Relaxed structures: MgPd2As

Films of MgPd2As with (001) faces were cut to different thicknesses. Each has the bulk's composition, and bare surfaces. Indices refer to the conventional cell of the ordered crystal (Cmcm). The in-plane lattice was held at the bulk's, and all atoms relaxed.

The (001) surface of MgPd2As (Cmcm), 3.6 Å film, relaxed in r2SCAN (VASP):
4
Lattice="3.3979 0 0 -1.699 5.3462 0 0 0 15.8721" pbc="T T F"
Pd 1.699 1.453 6.538
As 0 2.573 7.936
Mg 1.699 5.046 7.936
Pd 1.699 1.453 9.334

The (001) surface of MgPd2As (Cmcm), 3.6 Å film, relaxed in PBEsol (VASP):
4
Lattice="3.3282 0 0 -1.6641 5.3716 0 0 0 15.8721" pbc="T T F"
Pd 1.664 1.454 6.537
As 0 2.594 7.936
Mg 1.664 5.073 7.936
Pd 1.664 1.454 9.336

The (001) surface of MgPd2As (Cmcm), 7.2 Å film, relaxed in r2SCAN (VASP):
8
Lattice="3.3979 0 0 -1.699 5.3462 0 0 0 19.4632" pbc="T T F"
Pd 1.699 1.362 6.709
As 0 2.78 7.7
Mg 1.699 5.092 8.168
Pd 1.699 1.508 9.485
Pd 0 3.838 9.978
Mg 0 0.255 11.296
As 1.699 2.567 11.764
Pd 0 3.984 12.755

The (001) surface of MgPd2As (Cmcm), 7.2 Å film, relaxed in PBEsol (VASP):
8
Lattice="3.3282 0 0 -1.6641 5.3716 0 0 0 19.4632" pbc="T T F"
Pd 1.664 1.333 6.694
As 0 2.759 7.719
Mg 1.664 5.102 8.157
Pd 1.664 1.526 9.47
Pd 0 3.845 9.994
Mg 0 0.27 11.306
As 1.664 2.612 11.744
Pd 0 4.039 12.77

The (001) surface of MgPd2As (Cmcm), 14.4 Å film, relaxed in r2SCAN (VASP):
16
Lattice="3.3979 0 0 -1.699 5.3462 0 0 0 26.6453" pbc="T T F"
Pd 1.699 1.361 6.643
As 0 2.723 7.726
Mg 1.699 5.071 8.13
Pd 1.699 1.459 9.414
Pd 0 3.873 10.04
Mg 0 0.286 11.461
As 1.699 2.685 11.55
Pd 0 3.946 12.935
Pd 1.699 1.4 13.71
As 0 2.661 15.095
Mg 1.699 5.06 15.184
Pd 1.699 1.473 16.605
Pd 0 3.887 17.232
Mg 0 0.276 18.515
As 1.699 2.623 18.919
Pd 0 3.985 20.002

The (001) surface of MgPd2As (Cmcm), 14.4 Å film, relaxed in PBEsol (VASP):
16
Lattice="3.3282 0 0 -1.6641 5.3716 0 0 0 26.6453" pbc="T T F"
Pd 1.664 1.332 6.657
As 0 2.718 7.753
Mg 1.664 5.081 8.126
Pd 1.664 1.476 9.424
Pd 0 3.892 10.049
Mg 0 0.291 11.473
As 1.664 2.702 11.555
Pd 0 3.971 12.953
Pd 1.664 1.401 13.692
As 0 2.669 15.09
Mg 1.664 5.081 15.172
Pd 1.664 1.48 16.596
Pd 0 3.896 17.221
Mg 0 0.29 18.519
As 1.664 2.654 18.892
Pd 0 4.039 19.988
